Relaxed structures: NbWMoSi6

Biaxial strain was applied to NbWMoSi6 in the (001) plane. Positive strain is tensile. Indices refer to the conventional cell of the ordered crystal (Fmm2). The atoms and the rest of the lattice relaxed, so that the only stress is the imposed one.

NbWMoSi6 (Fmm2), -2.4% biaxial strain in the (001) plane, relaxed in r2SCAN (VASP):
{"group": "Fmm2", "cell": {"a": 4.459, "b": 7.736, "c": 13.802}, "sites": [["Mo", "4a", 0, 0, 0.6678], ["Nb", "4a", 0, 0, 0], ["Si", "8c", 0, 0.1663, 0.1672], ["Si", "8c", 0, 0.1664, 0.5003], ["Si", "8c", 0, 0.1664, 0.8325], ["W", "4a", 0, 0, 0.3323]]}

NbWMoSi6 (Fmm2), -2.4% biaxial strain in the (001) plane, relaxed in PBE (Quantum ESPRESSO):
{"group": "Fmm2", "cell": {"a": 4.476, "b": 7.789, "c": 13.86}, "sites": [["Mo", "4a", 0, 0, 0.3323], ["Nb", "4a", 0, 0, 0], ["Si", "8c", 0, 0.1664, 0.8329], ["Si", "8c", 0, 0.1665, 0.1675], ["Si", "8c", 0, 0.1665, 0.4997], ["W", "4a", 0, 0, 0.6677]]}

NbWMoSi6 (Fmm2), -2.4% biaxial strain in the (001) plane, relaxed in PBEsol (VASP):
{"group": "Fmm2", "cell": {"a": 4.442, "b": 7.74, "c": 13.756}, "sites": [["Mo", "4a", 0, 0, 0.3323], ["Nb", "4a", 0, 0, 0], ["Si", "8c", 0, 0.1664, 0.8329], ["Si", "8c", 0, 0.1665, 0.1675], ["Si", "8c", 0, 0.1665, 0.4997], ["W", "4a", 0, 0, 0.6677]]}

NbWMoSi6 (Fmm2), -1.2% biaxial strain in the (001) plane, relaxed in r2SCAN (VASP):
{"group": "Fmm2", "cell": {"a": 4.514, "b": 7.831, "c": 13.753}, "sites": [["Mo", "4a", 0, 0, 0.3323], ["Nb", "4a", 0, 0, 0], ["Si", "8c", 0, 0.166, 0.8326], ["Si", "8c", 0, 0.1662, 0.4997], ["Si", "8c", 0, 0.1662, 0.1676], ["W", "4a", 0, 0, 0.6677]]}

NbWMoSi6 (Fmm2), -1.2% biaxial strain in the (001) plane, relaxed in PBE (Quantum ESPRESSO):
{"group": "Fmm2", "cell": {"a": 4.531, "b": 7.884, "c": 13.809}, "sites": [["Mo", "4a", 0, 0, 0.6677], ["Nb", "4a", 0, 0, 0], ["Si", "8c", 0, 0.1662, 0.1672], ["Si", "8c", 0, 0.1662, 0.8324], ["Si", "8c", 0, 0.1663, 0.5003], ["W", "4a", 0, 0, 0.3323]]}

NbWMoSi6 (Fmm2), -1.2% biaxial strain in the (001) plane, relaxed in PBEsol (VASP):
{"group": "Fmm2", "cell": {"a": 4.497, "b": 7.835, "c": 13.705}, "sites": [["Mo", "4a", 0, 0, 0.3323], ["Nb", "4a", 0, 0, 0], ["Si", "8c", 0, 0.1661, 0.8328], ["Si", "8c", 0, 0.1662, 0.1676], ["Si", "8c", 0, 0.1663, 0.4997], ["W", "4a", 0, 0, 0.6677]]}

NbWMoSi6 (Fmm2), +1.2% biaxial strain in the (001) plane, relaxed in r2SCAN (VASP):
{"group": "Fmm2", "cell": {"a": 4.623, "b": 8.021, "c": 13.651}, "sites": [["Mo", "4a", 0, 0, 0.3323], ["Nb", "4a", 0, 0, 0], ["Si", "8c", 0, 0.1653, 0.8325], ["Si", "8c", 0, 0.1655, 0.4998], ["Si", "8c", 0, 0.1656, 0.1678], ["W", "4a", 0, 0, 0.6677]]}

NbWMoSi6 (Fmm2), +1.2% biaxial strain in the (001) plane, relaxed in PBE (Quantum ESPRESSO):
{"group": "Fmm2", "cell": {"a": 4.641, "b": 8.076, "c": 13.703}, "sites": [["Mo", "4a", 0, 0, 0.6677], ["Nb", "4a", 0, 0, 0], ["Si", "8c", 0, 0.1655, 0.1674], ["Si", "8c", 0, 0.1656, 0.5003], ["Si", "8c", 0, 0.1656, 0.8322], ["W", "4a", 0, 0, 0.3323]]}

NbWMoSi6 (Fmm2), +1.2% biaxial strain in the (001) plane, relaxed in PBEsol (VASP):
{"group": "Fmm2", "cell": {"a": 4.606, "b": 8.025, "c": 13.596}, "sites": [["Mo", "4a", 0, 0, 0.3323], ["Nb", "4a", 0, 0, 0], ["Si", "8c", 0, 0.1655, 0.8326], ["Si", "8c", 0, 0.1656, 0.4997], ["Si", "8c", 0, 0.1656, 0.1677], ["W", "4a", 0, 0, 0.6677]]}

NbWMoSi6 (Fmm2), +2.4% biaxial strain in the (001) plane, relaxed in r2SCAN (VASP):
{"group": "Fmm2", "cell": {"a": 4.678, "b": 8.116, "c": 13.599}, "sites": [["Mo", "4a", 0, 0, 0.6677], ["Nb", "4a", 0, 0, 0], ["Si", "8c", 0, 0.1648, 0.1676], ["Si", "8c", 0, 0.1651, 0.5002], ["Si", "8c", 0, 0.1652, 0.8322], ["W", "4a", 0, 0, 0.3323]]}

NbWMoSi6 (Fmm2), +2.4% biaxial strain in the (001) plane, relaxed in PBE (Quantum ESPRESSO):
{"group": "Fmm2", "cell": {"a": 4.696, "b": 8.172, "c": 13.649}, "sites": [["Mo", "4a", 0, 0, 0.6677], ["Nb", "4a", 0, 0, 0], ["Si", "8c", 0, 0.1651, 0.1675], ["Si", "8c", 0, 0.1652, 0.5003], ["Si", "8c", 0, 0.1653, 0.8322], ["W", "4a", 0, 0, 0.3323]]}

NbWMoSi6 (Fmm2), +2.4% biaxial strain in the (001) plane, relaxed in PBEsol (VASP):
{"group": "Fmm2", "cell": {"a": 4.661, "b": 8.12, "c": 13.542}, "sites": [["Mo", "4a", 0, 0, 0.6677], ["Nb", "4a", 0, 0, 0], ["Si", "8c", 0, 0.1651, 0.1674], ["Si", "8c", 0, 0.1653, 0.5003], ["Si", "8c", 0, 0.1653, 0.8323], ["W", "4a", 0, 0, 0.3324]]}

NbWMoSi6 (Fmm2), +2.4% biaxial strain in the (001) plane, other dimensions held, relaxed in r2SCAN (VASP):
{"group": "Fmm2", "cell": {"a": 4.678, "b": 8.116, "c": 13.703}, "sites": [["Mo", "4a", 0, 0, 0.6677], ["Nb", "4a", 0, 0, 0], ["Si", "8c", 0, 0.1646, 0.1677], ["Si", "8c", 0, 0.1649, 0.5002], ["Si", "8c", 0, 0.165, 0.8321], ["W", "4a", 0, 0, 0.3323]]}

NbWMoSi6 (Fmm2), +2.4% biaxial strain in the (001) plane, other dimensions held, relaxed in PBE (Quantum ESPRESSO):
{"group": "Fmm2", "cell": {"a": 4.696, "b": 8.172, "c": 13.757}, "sites": [["Mo", "4a", 0, 0, 0.6677], ["Nb", "4a", 0, 0, 0.0001], ["Si", "8c", 0, 0.1649, 0.1676], ["Si", "8c", 0, 0.1651, 0.5003], ["Si", "8c", 0, 0.1651, 0.8322], ["W", "4a", 0, 0, 0.3323]]}

NbWMoSi6 (Fmm2), +2.4% biaxial strain in the (001) plane, other dimensions held, relaxed in PBEsol (VASP):
{"group": "Fmm2", "cell": {"a": 4.661, "b": 8.12, "c": 13.652}, "sites": [["Mo", "4a", 0, 0, 0.6677], ["Nb", "4a", 0, 0, 0], ["Si", "8c", 0, 0.1649, 0.1675], ["Si", "8c", 0, 0.1651, 0.5003], ["Si", "8c", 0, 0.1651, 0.8322], ["W", "4a", 0, 0, 0.3323]]}
